Relaxed structures: Ir2Cu

Biaxial strain was applied to Ir2Cu in the (001) plane. Positive strain is tensile. The atoms and the rest of the lattice relaxed, so that the only stress is the imposed one.

Ir2Cu (I4/mcm), -2% biaxial strain in the (001) plane, relaxed in PBEsol (VASP):
{"group": "I4/mcm", "cell": {"a": 5.995, "c": 4.422}, "sites": [["Cu", "4a", 0, 0, 0.25], ["Ir", "8h", 0.1469, 0.3531, 0]]}

Ir2Cu (I4/mcm), -1% biaxial strain in the (001) plane, relaxed in PBEsol (VASP):
{"group": "I4/mcm", "cell": {"a": 6.056, "c": 4.366}, "sites": [["Cu", "4a", 0, 0, 0.25], ["Ir", "8h", 0.146, 0.354, 0]]}

Ir2Cu (I4/mcm), +1% biaxial strain in the (001) plane, relaxed in PBEsol (VASP):
{"group": "I4/mcm", "cell": {"a": 6.178, "c": 4.273}, "sites": [["Cu", "4a", 0, 0, 0.25], ["Ir", "8h", 0.1444, 0.3556, 0]]}

Ir2Cu (I4/mcm), +2% biaxial strain in the (001) plane, relaxed in PBEsol (VASP):
{"group": "I4/mcm", "cell": {"a": 6.239, "c": 4.237}, "sites": [["Cu", "4a", 0, 0, 0.25], ["Ir", "8h", 0.1437, 0.3563, 0]]}

Ir2Cu (I4/mcm), +2% biaxial strain in the (001) plane, other dimensions held, relaxed in PBEsol (VASP):
{"group": "I4/mcm", "cell": {"a": 6.239, "c": 4.316}, "sites": [["Cu", "4a", 0, 0, 0.25], ["Ir", "8h", 0.1436, 0.3564, 0]]}
